Relaxed structures: Sr2YCu3O6

Films of Sr2YCu3O6 with (101) faces were cut to different thicknesses. Each has the bulk's composition, and bare surfaces. Indices refer to the conventional cell of the ordered crystal (P4/mmm). The in-plane lattice was held at the bulk's, and all atoms relaxed.

Sr2YCu3O6 (P4/mmm), relaxed in PBEsol:
{"group": "P4/mmm", "cell": {"a": 3.763, "c": 11.43}, "sites": [["Cu", "1d", 0.5, 0.5, 0.5], ["Cu", "2h", 0.5, 0.5, 0.1436], ["O", "2h", 0.5, 0.5, 0.3433], ["O", "4i", 0, 0.5, 0.1266], ["Sr", "2g", 0, 0, 0.3019], ["Y", "1a", 0, 0, 0]]}

The (101) surface of Sr2YCu3O6 (P4/mmm), 3.6 Å film, relaxed in r2SCAN:
12
Lattice="12.113 0 0 0 3.7803 0 0 0 15.669" pbc="T T F"
O 0.732 0 6.613
Cu 0.783 1.89 6.615
Sr 7.681 0 6.868
O 6.361 1.89 6.934
O 9.67 1.89 7.127
Y 10.929 0 7.834
Cu 4.872 1.89 7.834
O 0.074 1.89 8.542
O 3.384 1.89 8.735
Sr 2.064 0 8.801
O 9.013 0 9.056
Cu 8.962 1.89 9.054

The (101) surface of Sr2YCu3O6 (P4/mmm), 3.6 Å film, relaxed in PBEsol:
12
Lattice="12.0333 0 0 0 3.7627 0 0 0 15.669" pbc="T T F"
O 0.718 0 6.594
Cu 0.745 1.881 6.605
Sr 7.627 0 6.912
O 6.312 1.881 6.919
O 9.602 1.881 7.13
Y 10.857 0 7.834
Cu 4.84 1.881 7.834
O 0.078 1.881 8.539
Sr 2.053 0 8.757
O 3.368 1.881 8.75
O 8.962 0 9.075
Cu 8.936 1.881 9.064

The (101) surface of Sr2YCu3O6 (P4/mmm), 7.1 Å film, relaxed in r2SCAN:
24
Lattice="12.113 0 0 0 3.7803 0 0 0 19.2432" pbc="T T F"
O 0.979 0 6.675
Cu 1.493 1.89 6.748
Sr 7.819 0 6.865
O 9.711 1.89 7.108
Y 11.187 0 7.819
Cu 4.839 1.89 7.771
O 6.64 1.89 7.815
O 3.078 1.89 7.955
O 0.165 1.89 8.555
Cu 9.034 1.89 8.931
O 9.032 0 9.014
Sr 2.138 0 9.132
Sr 6.422 0 10.111
O 11.641 0 10.229
Cu 11.639 1.89 10.312
O 8.396 1.89 10.688
O 5.482 1.89 11.288
Y 9.486 0 11.424
O 1.92 1.89 11.428
Cu 3.721 1.89 11.473
O 10.962 1.89 12.135
Sr 0.741 0 12.378
Cu 7.067 1.89 12.495
O 7.581 0 12.568

The (101) surface of Sr2YCu3O6 (P4/mmm), 7.1 Å film, relaxed in PBEsol:
24
Lattice="12.0333 0 0 0 3.7627 0 0 0 19.2432" pbc="T T F"
O 0.985 0 6.697
Cu 1.488 1.881 6.782
Sr 7.79 0 6.881
O 9.671 1.881 7.121
Y 11.119 0 7.84
Cu 4.821 1.881 7.784
O 6.613 1.881 7.79
O 3.067 1.881 7.984
O 0.191 1.881 8.56
Cu 8.989 1.881 8.938
O 8.965 0 9.03
Sr 2.127 0 9.141
Sr 6.377 0 10.102
O 11.572 0 10.213
Cu 11.548 1.881 10.305
O 8.313 1.881 10.683
O 5.436 1.881 11.259
Y 9.418 0 11.403
O 1.89 1.881 11.453
Cu 3.683 1.881 11.459
O 10.866 1.881 12.123
Sr 0.714 0 12.362
O 7.518 0 12.546
Cu 7.016 1.881 12.461

The (101) surface of Sr2YCu3O6 (P4/mmm), 10.7 Å film, relaxed in r2SCAN:
36
Lattice="12.113 0 0 0 3.7803 0 0 0 22.8174" pbc="T T F"
O 0.896 0 6.574
Cu 1.377 1.89 6.678
Sr 7.689 0 7.023
O 9.569 1.89 7.149
Y 11.114 0 7.768
O 3.059 1.89 7.819
Cu 4.822 1.89 7.893
O 6.609 1.89 8.161
O 0.142 1.89 8.35
Sr 2.139 0 9.039
Cu 8.978 1.89 9.012
O 9.012 0 9.079
O 11.706 0 10.099
Cu 11.844 1.89 10.186
Sr 6.453 0 10.314
O 8.417 1.89 10.845
O 1.914 1.89 11.105
Y 9.744 0 11.409
Cu 3.688 1.89 11.409
O 5.461 1.89 11.712
O 11.072 1.89 11.972
Sr 0.923 0 12.503
Cu 7.645 1.89 12.631
O 7.783 0 12.719
O 10.477 0 13.738
Sr 5.237 0 13.778
Cu 10.511 1.89 13.805
O 7.233 1.89 14.467
O 0.767 1.89 14.657
Cu 2.553 1.89 14.925
Y 8.374 0 15.05
O 4.317 1.89 14.998
O 9.92 1.89 15.669
Sr 11.8 0 15.794
Cu 5.999 1.89 16.139
O 6.48 0 16.244

The (101) surface of Sr2YCu3O6 (P4/mmm), 10.7 Å film, relaxed in PBEsol:
36
Lattice="12.0333 0 0 0 3.7627 0 0 0 22.8174" pbc="T T F"
O 0.909 0 6.602
Cu 1.39 1.881 6.71
Sr 7.654 0 7.048
O 9.518 1.881 7.161
Y 11.045 0 7.792
O 3.038 1.881 7.857
Cu 4.796 1.881 7.918
O 6.576 1.881 8.16
O 0.153 1.881 8.36
Cu 8.939 1.881 9.022
Sr 2.118 0 9.064
O 8.951 0 9.092
O 11.632 0 10.097
Cu 11.764 1.881 10.192
Sr 6.421 0 10.318
O 8.359 1.881 10.844
O 1.892 1.881 11.118
Y 9.68 0 11.409
Cu 3.664 1.881 11.409
O 5.435 1.881 11.7
O 11.002 1.881 11.974
Sr 0.907 0 12.5
Cu 7.597 1.881 12.625
O 7.729 0 12.72
O 10.41 0 13.725
Sr 5.209 0 13.753
Cu 10.422 1.881 13.795
O 7.174 1.881 14.458
O 0.751 1.881 14.657
Cu 2.532 1.881 14.9
Y 8.316 0 15.025
O 4.289 1.881 14.96
O 9.842 1.881 15.656
Sr 11.706 0 15.77
Cu 5.937 1.881 16.108
O 6.419 0 16.215
